BaAu2PbTe4 (I222)

BaAu2PbTe4 was modelled from BaAu2GeTe4 (I222) by replacing Ge by Pb.

Our DFT code relaxed the cell in r2SCAN, with our DFT code's soft PAW datasets, plane waves to 500 eV, Gaussian smearing of 0.1 eV. A copy was also relaxed with the hybrid HSE06 (our DFT code) and PBEsol (our DFT code).

Computing times, on virtual CPUs of a shared AMD EPYC server
Method | k-points | One run
r2SCAN (our DFT code) | 7×7×7 | 4.6 min on 1 CPU
PBEsol (our DFT code) | 7×7×7 | 2.8 min on 1 CPU
mTASK (VASP) | 7×7×7 | not given
r2SCAN+SOC (our DFT code) | 7×7×7 | 2.1 min on 4 CPUs
HSE06 (our DFT code) | 7×7×7 | 66 s on 16 CPUs
One run is the wall time to compute the 8-atom cell from scratch, at fixed geometry with those k-points, plus any analysis of its bands, orbitals and charges, which differs between methods.

Spin-orbit coupling is left out of the properties listed below, though the crystal holds Pb and Te.

The crystal is orthorhombic (I222). Its primitive cell in extended XYZ format, in Å:
8
Lattice="-3.7334 4.2951 4.4733 3.7334 -4.2951 4.4733 3.7334 4.2951 -4.4733" pbc="T T T"
Pb 0 0 4.473
Te 1.706 1.635 6.146
Te 2.028 2.66 1.672
Te 1.706 -1.635 2.801
Te 2.028 5.93 -1.672
Ba 0 0 0
Au 0 4.295 1.486
Au 3.733 0 2.987

Ba has 8 Te at 3.66 to 3.74 Å.

Property | Method and value
Band gap (eV) | r2SCAN gives 0.00, HSE06 gives 0.17, PBEsol gives 0.00
Formation energy (eV/atom) | r2SCAN gives −0.593, HSE06 gives −0.582, PBEsol gives −0.438
Volume per atom (Å³) | r2SCAN gives 35.87, HSE06 gives 36.19, PBEsol gives 32.34
Bulk modulus (GPa) | HSE06 gives 20
Shear modulus (GPa) | HSE06 gives 8
Debye temperature from elasticity (K) | HSE06 gives 106

It has no band gap in r2SCAN. Local-orbital LDA in the program SIESTA has no result, as it relaxes the parent to another structure.

At 0 K, r2SCAN finds no imaginary vibration at the zone centre, though PBEsol finds a vibration that is very soft or unstable.